Relaxed structures: AlVO4

In AlVO4, every Al atom was replaced by Ga or In. Each began in the structure of AlVO4, and the atoms and the lattice relaxed within its symmetry.

GaVO4 (Cmcm), held on the lattice of AlVO4, relaxed in r2SCAN:
{"group": "Cmcm", "cell": {"a": 5.497, "b": 8.066, "c": 5.822}, "sites": [["Ga", "4a", 0, 0, 0], ["O", "8f", 0, 0.2417, 0.5201], ["O", "8g", 0.236, 0.0138, 0.25], ["V", "4c", 0, 0.3604, 0.75]]}

GaVO4 (Cmcm), held on the lattice of AlVO4, relaxed in PBEsol:
{"group": "Cmcm", "cell": {"a": 5.498, "b": 8.073, "c": 5.834}, "sites": [["Ga", "4a", 0, 0, 0], ["O", "8f", 0, 0.242, 0.5202], ["O", "8g", 0.2363, 0.0135, 0.25], ["V", "4c", 0, 0.3606, 0.75]]}
